Relaxed structures: TaMnB4

One point defect at a time was put into TaMnB4: B vacancy; B-on-Mn antisite. The perfect cell has 48 atoms. Its lattice was held, and the atoms relaxed.

TaMnB4 (P6/mmm), spin-polarized, relaxed in r2SCAN:
{"group": "P6/mmm", "cell": {"a": 3.038, "c": 6.391}, "sites": [["B", "4h", "1/3", "2/3", 0.2619], ["Mn", "1b", 0, 0, 0.5], ["Ta", "1a", 0, 0, 0]]}

TaMnB4 (P6/mmm), spin-polarized, relaxed in r2SCAN+rVV10:
{"group": "P6/mmm", "cell": {"a": 3.036, "c": 6.356}, "sites": [["B", "4h", "1/3", "2/3", 0.2626], ["Mn", "1b", 0, 0, 0.5], ["Ta", "1a", 0, 0, 0]]}

A neutral B vacancy in TaMnB4 (P6/mmm), 48-atom cell, spin-polarized, relaxed in r2SCAN:
{"group": "P3m1", "cell": {"a": 6.077, "c": 12.782}, "sites": [["B", "1a", 0, 0, 0.3626], ["B", "1a", 0, 0, 0.6295], ["B", "1a", 0, 0, 0.8743], ["B", "1c", "2/3", "1/3", 0.1319], ["B", "1c", "2/3", "1/3", 0.3656], ["B", "1c", "2/3", "1/3", 0.6296], ["B", "1c", "2/3", "1/3", 0.8756], ["B", "3d", 0.0005, 0.5002, 0.8726], ["B", "3d", 0.0021, 0.501, 0.1322], ["B", "3d", 0.1657, 0.3313, 0.1312], ["B", "3d", 0.1664, 0.3328, 0.3655], ["B", "3d", 0.1666, 0.3331, 0.8722], ["B", "3d", 0.1666, 0.3333, 0.6298], ["B", "3d", 0.5, 0.0001, 0.6293], ["B", "3d", 0.5001, 0.0002, 0.3661], ["Mn", "1b", "1/3", "2/3", 0.2476], ["Mn", "1b", "1/3", "2/3", 0.752], ["Mn", "3d", 0.3342, 0.1671, 0.7515], ["Mn", "3d", 0.3349, 0.1675, 0.2459], ["Ta", "1b", "1/3", "2/3", 0.003], ["Ta", "1b", "1/3", "2/3", 0.4975], ["Ta", "3d", 0.3292, 0.1646, 0.0053], ["Ta", "3d", 0.3328, 0.1664, 0.4974]]}

A neutral B vacancy in TaMnB4 (P6/mmm), 48-atom cell, spin-polarized, relaxed in PBEsol:
{"group": "P3m1", "cell": {"a": 6.091, "c": 12.252}, "sites": [["B", "1a", 0, 0, 0.3607], ["B", "1a", 0, 0, 0.6334], ["B", "1a", 0, 0, 0.8699], ["B", "1c", "2/3", "1/3", 0.1344], ["B", "1c", "2/3", "1/3", 0.3638], ["B", "1c", "2/3", "1/3", 0.6333], ["B", "1c", "2/3", "1/3", 0.8715], ["B", "3d", 0.0005, 0.5002, 0.8681], ["B", "3d", 0.0011, 0.5005, 0.1348], ["B", "3d", 0.1643, 0.3286, 0.1345], ["B", "3d", 0.1663, 0.3327, 0.3632], ["B", "3d", 0.1665, 0.3331, 0.8676], ["B", "3d", 0.1665, 0.3331, 0.6335], ["B", "3d", 0.5, 0, 0.6334], ["B", "3d", 0.5, 0.0001, 0.3647], ["Mn", "1b", "1/3", "2/3", 0.2476], ["Mn", "1b", "1/3", "2/3", 0.7504], ["Mn", "3d", 0.3351, 0.1676, 0.7501], ["Mn", "3d", 0.3358, 0.1679, 0.2478], ["Ta", "1b", "1/3", "2/3", 0.0017], ["Ta", "1b", "1/3", "2/3", 0.499], ["Ta", "3d", 0.3304, 0.1652, 0.0034], ["Ta", "3d", 0.333, 0.1665, 0.4988]]}

A neutral B vacancy in TaMnB4 (P6/mmm), 48-atom cell, spin-polarized, relaxed in r2SCAN+rVV10:
{"group": "P3m1", "cell": {"a": 6.072, "c": 12.712}, "sites": [["B", "1a", 0, 0, 0.3624], ["B", "1a", 0, 0, 0.6299], ["B", "1a", 0, 0, 0.8737], ["B", "1c", "2/3", "1/3", 0.1322], ["B", "1c", "2/3", "1/3", 0.3654], ["B", "1c", "2/3", "1/3", 0.63], ["B", "1c", "2/3", "1/3", 0.8751], ["B", "3d", 0.0005, 0.5003, 0.8721], ["B", "3d", 0.002, 0.501, 0.1326], ["B", "3d", 0.1653, 0.3305, 0.1316], ["B", "3d", 0.1664, 0.3328, 0.3651], ["B", "3d", 0.1665, 0.3331, 0.8716], ["B", "3d", 0.1666, 0.3332, 0.6302], ["B", "3d", 0.5, 0.0001, 0.6298], ["B", "3d", 0.5001, 0.0002, 0.3658], ["Mn", "1b", "1/3", "2/3", 0.2477], ["Mn", "1b", "1/3", "2/3", 0.7518], ["Mn", "3d", 0.3342, 0.1671, 0.7513], ["Mn", "3d", 0.335, 0.1675, 0.2462], ["Ta", "1b", "1/3", "2/3", 0.003], ["Ta", "1b", "1/3", "2/3", 0.4976], ["Ta", "3d", 0.3292, 0.1646, 0.0051], ["Ta", "3d", 0.3329, 0.1664, 0.4976]]}

A neutral B-on-Mn antisite in TaMnB4 (P6/mmm), 48-atom cell, spin-polarized, relaxed in r2SCAN:
{"group": "P6mm", "cell": {"a": 6.077, "c": 12.782}, "sites": [["B", "1a", 0, 0, 0.1693], ["B", "2b", "1/3", "2/3", 0.1355], ["B", "2b", "1/3", "2/3", 0.3749], ["B", "2b", "1/3", "2/3", 0.634], ["B", "2b", "1/3", "2/3", 0.8677], ["B", "6e", 0.1648, 0.3296, 0.132], ["B", "6e", 0.1652, 0.3304, 0.3735], ["B", "6e", 0.1668, 0.3335, 0.6341], ["B", "6e", 0.1673, 0.3345, 0.8673], ["Mn", "1a", 0, 0, 0.7478], ["Mn", "3c", 0, 0.5, 0.2573], ["Mn", "3c", 0, 0.5, 0.7513], ["Ta", "1a", 0, 0, 0.504], ["Ta", "1a", 0, 0, 0.99], ["Ta", "3c", 0, 0.5, 0.505], ["Ta", "3c", 0, 0.5, 0.9991]]}

A neutral B-on-Mn antisite in TaMnB4 (P6/mmm), 48-atom cell, spin-polarized, relaxed in PBEsol:
{"group": "P6mm", "cell": {"a": 6.091, "c": 12.252}, "sites": [["B", "1a", 0, 0, 0.1725], ["B", "2b", "1/3", "2/3", 0.1425], ["B", "2b", "1/3", "2/3", 0.3686], ["B", "2b", "1/3", "2/3", 0.6335], ["B", "2b", "1/3", "2/3", 0.868], ["B", "6e", 0.164, 0.3281, 0.1431], ["B", "6e", 0.1664, 0.3327, 0.3653], ["B", "6e", 0.1667, 0.3333, 0.6336], ["B", "6e", 0.1672, 0.3345, 0.8668], ["Mn", "1a", 0, 0, 0.7444], ["Mn", "3c", 0, 0.5, 0.2541], ["Mn", "3c", 0, 0.5, 0.7505], ["Ta", "1a", 0, 0, 0.4958], ["Ta", "1a", 0, 0, 0.9927], ["Ta", "3c", 0, 0.5, 0.005], ["Ta", "3c", 0, 0.5, 0.501]]}

A neutral B-on-Mn antisite in TaMnB4 (P6/mmm), 48-atom cell, spin-polarized, relaxed in r2SCAN+rVV10:
{"group": "P6mm", "cell": {"a": 6.072, "c": 12.712}, "sites": [["B", "1a", 0, 0, 0.1702], ["B", "2b", "1/3", "2/3", 0.1364], ["B", "2b", "1/3", "2/3", 0.3738], ["B", "2b", "1/3", "2/3", 0.6337], ["B", "2b", "1/3", "2/3", 0.8681], ["B", "6e", 0.1647, 0.3295, 0.1335], ["B", "6e", 0.1652, 0.3304, 0.3722], ["B", "6e", 0.1667, 0.3335, 0.6339], ["B", "6e", 0.1673, 0.3345, 0.8676], ["Mn", "1a", 0, 0, 0.748], ["Mn", "3c", 0, 0.5, 0.2564], ["Mn", "3c", 0, 0.5, 0.7513], ["Ta", "1a", 0, 0, 0.5032], ["Ta", "1a", 0, 0, 0.9908], ["Ta", "3c", 0, 0.5, 0.0002], ["Ta", "3c", 0, 0.5, 0.5041]]}
